Crystal record: BeMn4Se2Te3 (Cm)

This crystal was derived from BeCd4Se2Te3 (Cm; itself made from CdTe by substitution) by replacing Cd by Mn.

The geometry is from HSE06 (420 eV cutoff) under symmetry constraints. Values from r2SCAN follow a separate relaxation.

Computing times, on virtual CPUs of a shared AMD EPYC server
Method | k-points | One run
HSE06 | 3×2×3 | 2.7 min on 2 CPUs
r2SCAN | 7×5×7 | 2.4 min on 4 CPUs
r2SCAN+rVV10 | 7×5×7 | 3 min on 4 CPUs
PBEsol+DMFT (w2dynamics) | 8×6×8 | not given
One run is the wall time to compute the 10-atom cell from scratch, at fixed geometry with those k-points, plus any analysis of its bands, orbitals and charges, which differs between methods. Semilocal runs correct the energies, forces and stresses of HSE06 for a coarse k-mesh, and a single run's time leaves them out. DMFT's k-points and times are for primitive cells, which can have fewer atoms, and one run covers its bands and all the iterations of its loop.

Spin-orbit coupling is left out of the properties listed below, though the crystal holds Te. The formation energy's elemental references include antiferromagnetic fcc Mn. The HSE06 k-mesh is coarse, which can put its gap about 0.1 eV off. Bulk BeMn4Se2Te3 was computed with parallel spins. At its relaxed geometry under PBEsol, the lower of two antiparallel starts ends about 215 meV per magnetic atom lower, so the moment, gap and stability given are not the ground state's.

{"space_group": "Cm (No. 8)", "abc_angstrom": [22.285, 4.263, 6.103], "angles": [90, 105.66, 90], "sites": [["Be", "2a", 0.992, 0, 0.0133], ["Se", "2a", 0.3046, 0, 0.5386], ["Se", "2a", 0.9071, 0, 0.142], ["Mn", "2a", 0.5938, 0, 0.6133], ["Mn", "2a", 0.2018, 0, 0.2184], ["Mn", "2a", 0.812, 0, 0.7851], ["Mn", "2a", 0.4011, 0, 0.38], ["Te", "2a", 0.493, 0, 0.7926], ["Te", "2a", 0.0885, 0, 0.3262], ["Te", "2a", 0.7061, 0, 0.9406]]}

Property | Method and value
Band gap (eV) | HSE06 gives 1.52, r2SCAN gives 0.58
Formation energy (eV/atom) | HSE06 gives −0.771, r2SCAN gives −0.653
Spin moment per atom (μB) | HSE06 gives 2.00, r2SCAN gives 2.00
Volume per atom (Å³) | HSE06 gives 27.92, r2SCAN gives 27.54

PBEsol in a DFT program disagrees on the formation energy, giving −0.063 eV/atom. The machine-learned potential SevenNet-l3i5 disagrees on the formation energy, giving −0.267 eV/atom. Dynamical mean-field theory (PBEsol+DMFT in w2dynamics; U = 6 eV and J = 0.76 eV on Mn d; a static U of 3 eV on Se p and 2 eV on Te p) describes the paramagnet at 600 K. Such results depend on U and J, and a gap is typically 0.6 eV off. The paramagnet is an insulator, whose gap is set by a wide band with few states. It has a gap of about 2.3 eV and unscreened d moments of up to 4.8 μB.

At 0 K, HSE06 finds no imaginary vibration at the zone centre.